Relaxed structures: Ba2ZrTiO6

A uniaxial stress strained Ba2ZrTiO6 along [100]. Positive strain is tensile. Indices refer to the conventional cell of the ordered crystal (P4/mmm). On the cubic axes of the simpler crystal in which Ti and Zr aren't told apart, [100] is of the type <110>. The atoms and the rest of the lattice relaxed, so that the only stress is the imposed one.

Ba2ZrTiO6 (P4/mmm), unstable to distortion according to a learned potential, relaxed in LDA (VASP):
{"group": "P4/mmm", "cell": {"a": 5.72, "c": 4.08}, "sites": [["Ba", "2e", 0, 0.5, 0.5], ["O", "1b", 0, 0, 0.5], ["O", "1d", 0.5, 0.5, 0.5], ["O", "4j", 0.2418, 0.2418, 0], ["Ti", "1a", 0, 0, 0], ["Zr", "1c", 0.5, 0.5, 0]]}

Ba2ZrTiO6 (P4/mmm), -1.2% uniaxial strain along [100], relaxed in LDA (VASP):
{"group": "Pmmm", "cell": {"a": 4.091, "b": 5.652, "c": 5.74}, "sites": [["Ba", "1d", 0.5, 0, 0.5], ["Ba", "1f", 0.5, 0.5, 0], ["O", "1b", 0.5, 0, 0], ["O", "1h", 0.5, 0.5, 0.5], ["O", "4u", 0, 0.242, 0.2416], ["Ti", "1a", 0, 0, 0], ["Zr", "1g", 0, 0.5, 0.5]]}

Ba2ZrTiO6 (P4/mmm), +1.2% uniaxial strain along [100], relaxed in LDA (VASP):
{"group": "Pmmm", "cell": {"a": 4.07, "b": 5.701, "c": 5.789}, "sites": [["Ba", "1d", 0.5, 0, 0.5], ["Ba", "1f", 0.5, 0.5, 0], ["O", "1b", 0.5, 0, 0], ["O", "1h", 0.5, 0.5, 0.5], ["O", "4u", 0, 0.2421, 0.2417], ["Ti", "1a", 0, 0, 0], ["Zr", "1g", 0, 0.5, 0.5]]}

Ba2ZrTiO6 (P4/mmm), +2.4% uniaxial strain along [100], relaxed in LDA (VASP):
{"group": "Pmmm", "cell": {"a": 4.06, "b": 5.684, "c": 5.857}, "sites": [["Ba", "1d", 0.5, 0, 0.5], ["Ba", "1f", 0.5, 0.5, 0], ["O", "1b", 0.5, 0, 0], ["O", "1h", 0.5, 0.5, 0.5], ["O", "4u", 0, 0.2423, 0.2416], ["Ti", "1a", 0, 0, 0], ["Zr", "1g", 0, 0.5, 0.5]]}

Ba2ZrTiO6 (P4/mmm), +2.4% uniaxial strain along [100], other dimensions held, relaxed in LDA (VASP):
{"group": "Pmmm", "cell": {"a": 4.08, "b": 5.72, "c": 5.857}, "sites": [["Ba", "1d", 0.5, 0, 0.5], ["Ba", "1f", 0.5, 0.5, 0], ["O", "1b", 0.5, 0, 0], ["O", "1h", 0.5, 0.5, 0.5], ["O", "4u", 0, 0.2422, 0.2417], ["Ti", "1a", 0, 0, 0], ["Zr", "1g", 0, 0.5, 0.5]]}
